Relaxed structures: Sr2SnSb2

In Sr2SnSb2, a fraction x of the Sb atoms was replaced by P. Every composition used one cell of 10 atoms with 4 of these sites, and the atoms and the lattice relaxed.

Sr2SnSb2 (Cmc21), relaxed in HSE06 (VASP):
{"group": "Cmc2_1", "cell": {"a": 4.493, "b": 21.691, "c": 7.128}, "sites": [["Sb", "4a", 0, 0.1899, 0.2289], ["Sb", "4a", 0, 0.423, 0.2089], ["Sn", "4a", 0, 0.3907, 0.8198], ["Sr", "4a", 0, 0.0358, 0.0343], ["Sr", "4a", 0, 0.1926, 0.7185]]}

Sr4Sn2Sb3P (Cm), relaxed in PBEsol (VASP):
{"group": "Cm", "cell": {"a": 20.76, "b": 4.442, "c": 6.94, "beta": 90.37}, "sites": [["P", "2a", 0.3115, 0.5, 0.254], ["Sb", "2a", 0.0799, 0.5, 0.279], ["Sb", "2a", 0.191, 0, 0.7803], ["Sb", "2a", 0.4227, 0, 0.7923], ["Sn", "2a", 0.107, 0.5, 0.6784], ["Sn", "2a", 0.3812, 0, 0.1906], ["Sr", "2a", 0.0353, 0, 0.9636], ["Sr", "2a", 0.2037, 0, 0.2872], ["Sr", "2a", 0.3069, 0.5, 0.7977], ["Sr", "2a", 0.4608, 0.5, 0.4564]]}

Sr4Sn2Sb3P (Cm), relaxed in r2SCAN (VASP):
{"group": "Cm", "cell": {"a": 21.209, "b": 4.447, "c": 7.086, "beta": 90.27}, "sites": [["P", "2a", 0.1892, 0, 0.7509], ["Sb", "2a", 0.0774, 0.5, 0.1995], ["Sb", "2a", 0.3088, 0.5, 0.2286], ["Sb", "2a", 0.4207, 0, 0.7145], ["Sn", "2a", 0.1192, 0.5, 0.8105], ["Sn", "2a", 0.3917, 0, 0.3246], ["Sr", "2a", 0.0403, 0, 0.5399], ["Sr", "2a", 0.193, 0, 0.1998], ["Sr", "2a", 0.297, 0.5, 0.7175], ["Sr", "2a", 0.4629, 0.5, 0.0348]]}

Sr2SnSbP (Cm), relaxed in PBEsol (VASP):
{"group": "Cm", "cell": {"a": 20.888, "b": 4.242, "c": 6.81, "beta": 91.12}, "sites": [["P", "2a", 0.1957, 0, 0.7454], ["P", "2a", 0.4176, 0, 0.7225], ["Sb", "2a", 0.0752, 0.5, 0.1923], ["Sb", "2a", 0.3124, 0.5, 0.227], ["Sn", "2a", 0.1204, 0.5, 0.7891], ["Sn", "2a", 0.3969, 0, 0.3541], ["Sr", "2a", 0.0255, 0, 0.5315], ["Sr", "2a", 0.1918, 0, 0.2202], ["Sr", "2a", 0.3043, 0.5, 0.721], ["Sr", "2a", 0.4603, 0.5, 0.0175]]}

Sr2SnSbP (Cm), relaxed in r2SCAN (VASP):
{"group": "Cm", "cell": {"a": 21.238, "b": 4.267, "c": 6.926, "beta": 91.02}, "sites": [["P", "2a", 0.0827, 0.5, 0.2811], ["P", "2a", 0.3046, 0.5, 0.251], ["Sb", "2a", 0.1872, 0, 0.766], ["Sb", "2a", 0.4243, 0, 0.8143], ["Sn", "2a", 0.1038, 0.5, 0.6432], ["Sn", "2a", 0.3793, 0, 0.2102], ["Sr", "2a", 0.0404, 0, 0.9837], ["Sr", "2a", 0.1958, 0, 0.2752], ["Sr", "2a", 0.3081, 0.5, 0.7818], ["Sr", "2a", 0.4739, 0.5, 0.4728]]}

Sr4Sn2SbP3 (Cm), relaxed in PBEsol (VASP):
{"group": "Cm", "cell": {"a": 20.379, "b": 4.134, "c": 6.735, "beta": 90.03}, "sites": [["P", "2a", 0.0812, 0.5, 0.218], ["P", "2a", 0.3107, 0.5, 0.2486], ["P", "2a", 0.4215, 0, 0.696], ["Sb", "2a", 0.1882, 0, 0.7243], ["Sn", "2a", 0.1012, 0.5, 0.8468], ["Sn", "2a", 0.3877, 0, 0.3225], ["Sr", "2a", 0.029, 0, 0.5106], ["Sr", "2a", 0.1952, 0, 0.2219], ["Sr", "2a", 0.3143, 0.5, 0.721], ["Sr", "2a", 0.4708, 0.5, 0.0108]]}

Sr4Sn2SbP3 (Cm), relaxed in r2SCAN (VASP):
{"group": "Cm", "cell": {"a": 20.725, "b": 4.166, "c": 6.829, "beta": 90.0}, "sites": [["P", "2a", 0.0795, 0.5, 0.6906], ["P", "2a", 0.1888, 0, 0.2512], ["P", "2a", 0.4184, 0, 0.2145], ["Sb", "2a", 0.3121, 0.5, 0.7309], ["Sn", "2a", 0.1127, 0.5, 0.3219], ["Sn", "2a", 0.3979, 0, 0.8484], ["Sr", "2a", 0.0296, 0, 0.0077], ["Sr", "2a", 0.1861, 0, 0.7203], ["Sr", "2a", 0.3046, 0.5, 0.2261], ["Sr", "2a", 0.4703, 0.5, 0.5089]]}

Sr2SnP2 (Cmc21), relaxed in PBEsol (VASP):
{"group": "Cmc2_1", "cell": {"a": 4.031, "b": 20.135, "c": 6.579}, "sites": [["P", "4a", 0, 0.1912, 0.2529], ["P", "4a", 0, 0.4182, 0.297], ["Sn", "4a", 0, 0.3873, 0.677], ["Sr", "4a", 0, 0.0275, 0.4951], ["Sr", "4a", 0, 0.1948, 0.7677]]}

Sr2SnP2 (Cmc21), relaxed in r2SCAN (VASP):
{"group": "Cmc2_1", "cell": {"a": 4.06, "b": 20.439, "c": 6.675}, "sites": [["P", "4a", 0, 0.1908, 0.2483], ["P", "4a", 0, 0.4178, 0.3014], ["Sn", "4a", 0, 0.3868, 0.6759], ["Sr", "4a", 0, 0.028, 0.4973], ["Sr", "4a", 0, 0.1949, 0.7667]]}
